Relaxed structures from a DFT study of Na on Ge's site in GeSe (Pnma)

They can include metastable forms and reference structures, such as a clean host or a free molecule. Learned potentials proposed many of the starting structures, and made any amorphous part.

A periodic cell (Ge23NaSe24, charge -1), relaxed in r2SCAN+rVV10:
48
Lattice="0 -3.7969 -9.0978 0 -11.3908 0 -10.9665 0 -4.5489" pbc="T T T"
Ge -9.586 -10.437 -13.023
Ge -9.644 -6.605 -13.022
Se -9.315 -12.265 -11.387
Se -9.226 -8.51 -11.395
Se -9.38 -4.761 -11.388
Ge -6.894 -12.265 -10.871
Ge -6.934 -4.701 -10.878
Ge -6.744 -8.482 -10.797
Ge -1.42 -12.377 -9.656
Ge -1.401 -4.743 -9.664
Ge -1.311 -8.563 -9.58
Se -7.159 -2.797 -9.192
Se -7.079 -10.385 -9.111
Se -7.059 -6.583 -9.131
Se -3.829 -12.388 -8.985
Se -3.788 -8.585 -8.999
Se -3.81 -4.805 -9.016
Ge -9.559 -10.417 -8.631
Ge -9.548 -6.623 -8.641
Ge -9.6 -2.821 -8.586
Ge -4.146 -10.489 -7.315
Ge -4.132 -6.71 -7.313
Ge -4.123 -2.923 -7.306
Se -9.23 -12.294 -6.917
Se -9.273 -8.525 -6.887
Se -9.293 -4.737 -6.921
Se -1.614 -2.858 -6.754
Se -1.654 -10.466 -6.719
Se -1.628 -6.682 -6.733
Ge -6.738 -12.264 -6.267
Ge -6.777 -8.526 -6.272
Ge -6.841 -4.674 -6.258
Ge -1.222 -4.761 -5.098
Ge -1.301 -12.356 -5.047
Ge -1.322 -8.571 -5.021
Se -7.098 -10.407 -4.657
Se -3.81 -12.424 -4.556
Se -7.136 -6.59 -4.598
Se -7.179 -2.783 -4.585
Se -3.82 -8.563 -4.54
Se -3.734 -4.795 -4.497
Na -9.936 -10.404 -4.353
Ge -4.379 -10.508 -2.945
Ge -4.194 -6.692 -2.847
Ge -4.158 -2.913 -2.844
Se -1.826 -10.466 -2.237
Se -1.704 -6.665 -2.174
Se -1.671 -2.871 -2.181

A periodic cell (Ge47NaSe48, charge -1), relaxed in r2SCAN+rVV10:
96
Lattice="-10.9665 0 9.0978 10.9665 0 9.0978 0 11.3908 9.0978" pbc="T T T"
Se -1.654 0.951 2.276
Ge -1.355 2.858 3.971
Se 3.809 0.956 4.459
Ge 1.329 0.956 5.006
Ge 1.338 4.776 5.012
Ge -4.17 0.95 6.25
Se 1.569 2.862 6.719
Se -1.671 0.949 6.842
Se -1.666 4.757 6.839
Se 1.578 6.669 6.786
Ge 4.053 2.863 7.298
Ge -1.375 2.851 8.532
Ge -1.385 6.644 8.547
Se 3.808 0.955 8.999
Se 3.807 4.745 9.022
Se -7.07 0.955 9.092
Se -3.879 2.866 9.085
Se 7.04 2.858 9.12
Se -3.897 6.647 9.106
Na -9.953 0.955 9.37
Ge 1.318 0.957 9.601
Ge 1.318 4.737 9.624
Ge 1.312 8.554 9.722
Ge -4.259 0.954 10.749
Ge 6.811 0.954 10.835
Ge -4.191 4.745 10.8
Ge 6.779 4.765 10.822
Ge -4.189 8.527 10.816
Se 1.592 2.835 11.313
Se -1.705 0.951 11.369
Se -9.459 2.941 11.422
Se -1.679 4.741 11.377
Se 1.589 6.584 11.354
Se -1.682 8.534 11.378
Se 1.51 10.361 11.423
Ge -7.01 2.884 11.848
Ge 4.091 2.846 11.902
Ge 4.085 6.613 11.923
Ge -6.88 6.688 11.925
Ge 3.962 10.418 11.85
Ge -1.402 2.831 13.07
Ge -1.389 6.635 13.074
Ge -1.355 10.434 13.068
Se 3.839 0.952 13.598
Se -3.908 2.856 13.639
Se 3.813 4.713 13.621
Se -7.126 4.792 13.619
Se 3.839 8.508 13.618
Se -7.155 8.586 13.62
Se 7.091 2.853 13.658
Se -3.891 6.644 13.657
Se 7.076 6.654 13.661
Se -3.875 10.44 13.654
Ge 1.335 8.525 14.111
Ge 1.348 0.956 14.214
Ge 1.31 4.713 14.226
Ge -4.215 0.954 15.32
Ge -4.192 4.743 15.345
Ge 6.773 8.555 15.345
Ge 6.795 4.747 15.362
Ge -4.174 8.548 15.359
Se 1.57 10.439 15.817
Se -1.718 0.952 15.925
Se 1.647 2.816 15.928
Se -1.681 4.744 15.942
Se 1.58 6.63 15.883
Se -1.667 8.537 15.937
Se 9.287 8.551 15.94
Ge 4.054 10.438 16.396
Ge 4.184 2.809 16.539
Ge 4.06 6.608 16.461
Ge -6.91 6.69 16.462
Ge -6.781 10.492 16.54
Ge -1.462 2.872 17.627
Ge -1.39 6.652 17.647
Ge -1.377 10.44 17.632
Ge 9.504 10.422 17.625
Se 3.81 8.552 18.12
Se 3.822 4.743 18.206
Se -3.899 6.646 18.209
Se -7.142 8.555 18.207
Se -3.88 10.431 18.185
Se 7.041 10.442 18.218
Ge 1.322 8.564 18.718
Ge 1.308 4.749 18.819
Ge -4.192 8.552 19.899
Se 1.591 6.718 20.449
Se 1.588 10.467 20.409
Se -1.681 4.763 20.479
Se -1.681 8.553 20.476
Ge 4.086 10.451 20.996
Ge -1.389 6.661 22.176
Ge -1.402 10.463 22.168
Se -3.908 10.443 22.737
Ge 1.309 8.588 23.328
Se 1.647 10.487 25.026

A periodic cell (Ge23NaSe24, charge -1), relaxed in HSE06:
48
Lattice="0 -3.7969 -9.0978 0 -11.3908 0 -10.9665 0 -4.5489" pbc="T T T"
Ge -9.57 -10.425 -13.011
Ge -9.632 -6.602 -13.008
Se -9.224 -8.503 -11.383
Se -9.327 -12.232 -11.349
Se -9.384 -4.779 -11.349
Ge -6.912 -12.255 -10.861
Ge -6.941 -4.708 -10.871
Ge -6.761 -8.48 -10.786
Ge -1.447 -12.377 -9.67
Ge -1.411 -4.753 -9.677
Ge -1.316 -8.569 -9.594
Se -7.166 -2.8 -9.199
Se -7.072 -10.377 -9.105
Se -7.052 -6.58 -9.123
Se -3.846 -12.386 -8.991
Se -3.788 -8.589 -9
Se -3.812 -4.813 -9.022
Ge -9.542 -10.405 -8.62
Ge -9.533 -6.617 -8.631
Ge -9.595 -2.811 -8.581
Ge -4.147 -10.489 -7.318
Ge -4.13 -6.714 -7.317
Ge -4.124 -2.925 -7.318
Se -9.21 -12.288 -6.924
Se -9.255 -8.514 -6.891
Se -9.286 -4.727 -6.92
Se -1.638 -2.865 -6.754
Se -1.668 -10.468 -6.726
Se -1.634 -6.687 -6.743
Ge -6.728 -12.274 -6.274
Ge -6.768 -8.521 -6.27
Ge -6.845 -4.675 -6.25
Ge -1.313 -12.361 -5.06
Ge -1.237 -4.769 -5.105
Ge -1.331 -8.576 -5.036
Se -7.065 -10.413 -4.671
Se -3.819 -12.425 -4.563
Se -7.128 -6.591 -4.592
Se -7.177 -2.782 -4.58
Se -3.822 -8.562 -4.542
Se -3.735 -4.801 -4.506
Na -9.914 -10.401 -4.314
Ge -4.354 -10.511 -2.955
Ge -4.188 -6.692 -2.852
Ge -4.149 -2.918 -2.855
Se -1.836 -10.469 -2.249
Se -1.715 -6.674 -2.184
Se -1.676 -2.875 -2.19

A periodic cell (Ge23NaSe24, net moment 1 μB), relaxed in HSE06:
48
Lattice="0 -3.7969 -9.0978 0 -11.3908 0 -10.9665 0 -4.5489" pbc="T T T"
Ge -9.602 -10.433 -12.992
Ge -9.67 -6.619 -12.974
Se -9.254 -12.247 -11.359
Se -9.174 -8.519 -11.37
Se -9.334 -4.786 -11.35
Ge -6.836 -12.251 -10.851
Ge -6.883 -4.704 -10.883
Ge -6.702 -8.463 -10.791
Ge -1.437 -12.371 -9.66
Ge -1.424 -4.767 -9.659
Ge -1.333 -8.574 -9.594
Se -7.136 -2.799 -9.206
Se -7.045 -10.362 -9.119
Se -7.04 -6.567 -9.136
Se -3.836 -12.398 -8.981
Se -3.8 -8.595 -8.989
Se -3.826 -4.814 -9.002
Ge -9.513 -10.405 -8.673
Ge -9.516 -6.61 -8.677
Ge -9.571 -2.8 -8.628
Ge -4.156 -10.504 -7.318
Ge -4.147 -6.726 -7.312
Ge -4.139 -2.93 -7.3
Se -9.204 -12.281 -6.973
Se -9.227 -8.515 -6.957
Se -9.269 -4.716 -6.98
Se -1.68 -10.463 -6.705
Se -1.657 -6.681 -6.716
Se -1.648 -2.856 -6.738
Ge -6.744 -12.258 -6.254
Ge -6.761 -8.528 -6.252
Ge -6.842 -4.675 -6.257
Ge -1.256 -4.756 -5.086
Ge -1.325 -12.354 -5.043
Ge -1.346 -8.567 -5.016
Se -7.148 -10.409 -4.669
Se -7.158 -6.59 -4.604
Se -7.215 -2.784 -4.608
Se -3.82 -12.414 -4.547
Se -3.835 -8.58 -4.533
Se -3.748 -4.798 -4.506
Na -9.979 -10.405 -4.308
Ge -4.318 -10.512 -2.906
Ge -4.216 -6.697 -2.855
Ge -4.176 -2.916 -2.859
Se -1.822 -10.477 -2.229
Se -1.744 -6.671 -2.181
Se -1.711 -2.879 -2.182

A periodic cell (Ge23NaSe24, charge -1), relaxed in DD-RSH-CAM:
48
Lattice="0 -3.7969 -9.0978 0 -11.3908 0 -10.9665 0 -4.5489" pbc="T T T"
Ge -9.583 -10.43 -13.014
Ge -9.646 -6.6 -13.009
Se -9.224 -8.504 -11.384
Se -9.324 -12.239 -11.348
Se -9.384 -4.773 -11.347
Ge -6.901 -12.256 -10.859
Ge -6.93 -4.706 -10.871
Ge -6.748 -8.48 -10.787
Ge -1.439 -12.374 -9.668
Ge -1.403 -4.753 -9.677
Ge -1.304 -8.568 -9.592
Se -7.166 -2.801 -9.194
Se -7.072 -10.378 -9.102
Se -7.049 -6.578 -9.123
Se -3.849 -12.387 -8.994
Se -3.787 -8.591 -9.002
Se -3.812 -4.816 -9.024
Ge -9.553 -10.406 -8.624
Ge -9.542 -6.617 -8.634
Ge -9.606 -2.811 -8.581
Ge -4.156 -10.49 -7.317
Ge -4.14 -6.716 -7.316
Ge -4.133 -2.927 -7.316
Se -9.207 -12.286 -6.922
Se -9.258 -8.515 -6.889
Se -9.289 -4.728 -6.919
Se -1.636 -2.865 -6.757
Se -1.667 -10.467 -6.727
Se -1.633 -6.689 -6.746
Ge -6.717 -12.272 -6.273
Ge -6.76 -8.519 -6.271
Ge -6.838 -4.674 -6.249
Ge -1.303 -12.36 -5.06
Ge -1.223 -4.769 -5.106
Ge -1.321 -8.576 -5.033
Se -7.066 -10.411 -4.667
Se -3.821 -12.427 -4.568
Se -7.129 -6.593 -4.587
Se -7.179 -2.78 -4.577
Se -3.824 -8.562 -4.545
Se -3.733 -4.801 -4.509
Na -9.913 -10.4 -4.314
Ge -4.369 -10.513 -2.957
Ge -4.199 -6.692 -2.852
Ge -4.159 -2.919 -2.854
Se -1.838 -10.468 -2.251
Se -1.716 -6.673 -2.185
Se -1.674 -2.875 -2.193

A periodic cell (Ge23NaSe24, net moment 1 μB), relaxed in DD-RSH-CAM:
48
Lattice="0 -3.7969 -9.0978 0 -11.3908 0 -10.9665 0 -4.5489" pbc="T T T"
Ge -9.614 -10.438 -12.994
Ge -9.686 -6.617 -12.975
Se -9.252 -12.254 -11.357
Se -9.177 -8.52 -11.371
Se -9.338 -4.779 -11.349
Ge -6.877 -4.699 -10.883
Ge -6.827 -12.252 -10.849
Ge -6.691 -8.463 -10.795
Ge -1.43 -12.37 -9.659
Ge -1.415 -4.765 -9.66
Ge -1.319 -8.573 -9.594
Se -7.134 -2.798 -9.2
Se -7.045 -10.361 -9.117
Se -7.037 -6.565 -9.138
Se -3.837 -12.4 -8.978
Se -3.797 -8.598 -8.99
Se -3.825 -4.816 -9.002
Ge -9.523 -10.407 -8.676
Ge -9.524 -6.611 -8.68
Ge -9.581 -2.8 -8.626
Ge -4.167 -10.506 -7.316
Ge -4.159 -6.73 -7.312
Ge -4.149 -2.933 -7.295
Se -9.202 -12.281 -6.968
Se -9.228 -8.515 -6.953
Se -9.27 -4.718 -6.976
Se -1.682 -10.462 -6.706
Se -1.657 -6.682 -6.719
Se -1.647 -2.854 -6.741
Ge -6.732 -12.256 -6.255
Ge -6.754 -8.525 -6.253
Ge -6.835 -4.673 -6.253
Ge -1.235 -4.755 -5.091
Ge -1.31 -12.354 -5.043
Ge -1.332 -8.567 -5.013
Se -7.145 -10.407 -4.664
Se -3.818 -12.416 -4.553
Se -7.16 -6.591 -4.599
Se -7.22 -2.78 -4.602
Se -3.832 -8.58 -4.538
Se -3.741 -4.798 -4.512
Na -9.967 -10.406 -4.306
Ge -4.34 -10.514 -2.912
Ge -4.233 -6.697 -2.862
Ge -4.188 -2.917 -2.862
Se -1.83 -10.477 -2.232
Se -1.752 -6.67 -2.181
Se -1.712 -2.878 -2.184
